Computed properties of VSn2PtS8 (P2)

The starting structure is that of SnS2 (P-3m1), with 1/4 of the Sn replaced by Pt and 1/4 of the Sn replaced by V in one ordered arrangement.

We optimised the atoms and lattice with plane-wave PBE+D3(BJ) in VASP, keeping the symmetry.

Computing times, on virtual CPUs of a shared server
Method | k-points | One run
PBE+D3(BJ) (VASP) | 6×4×5 | 4.8 min on 8 CPUs
One run is the wall time to compute the 12-atom cell from scratch, at fixed geometry with those k-points, plus any analysis of its bands, orbitals and charges, which differs between methods.

The density of states is a broadened average over interpolated bands, and can be 20% or more from the value at the Fermi level itself. The formation energy's elemental references include the S8 molecule. The spins were started parallel, and another order may lie lower. A review of the runs doubts the formation energy and density of states, as the cell's symmetry or starting geometry may have kept it from a lower structure.

data_VSn2PtS8
_symmetry_space_group_name_H-M 'P2'
_symmetry_Int_Tables_number 3
_cell_length_a 5.396
_cell_length_b 7.187
_cell_length_c 6.206
_cell_angle_alpha 90
_cell_angle_beta 91.87
_cell_angle_gamma 90
loop_
_atom_site_label
_atom_site_fract_x
_atom_site_fract_y
_atom_site_fract_z
S1 0.2457 0.9824 0.1842
S2 0.2428 0.7674 0.6844
S3 0.2571 0.5167 0.1612
S4 0.2697 0.2319 0.6557
V1 0 0.0067 0.5
Sn1 0 0.5007 0.5
Sn2 0 0.245 0
Pt1 0 0.7508 0

Formation energy (eV/atom): PBE+D3(BJ) gives −0.554
Spin moment per atom (μB): PBE+D3(BJ) gives 0.09
Volume per atom (Å³): PBE+D3(BJ) gives 20.05
Density of states within 0.4 eV of E_F (states/eV per atom): PBE+D3(BJ) gives 0.36

It has no band gap in PBE+D3(BJ), and the states at the Fermi level are mainly V d and S p.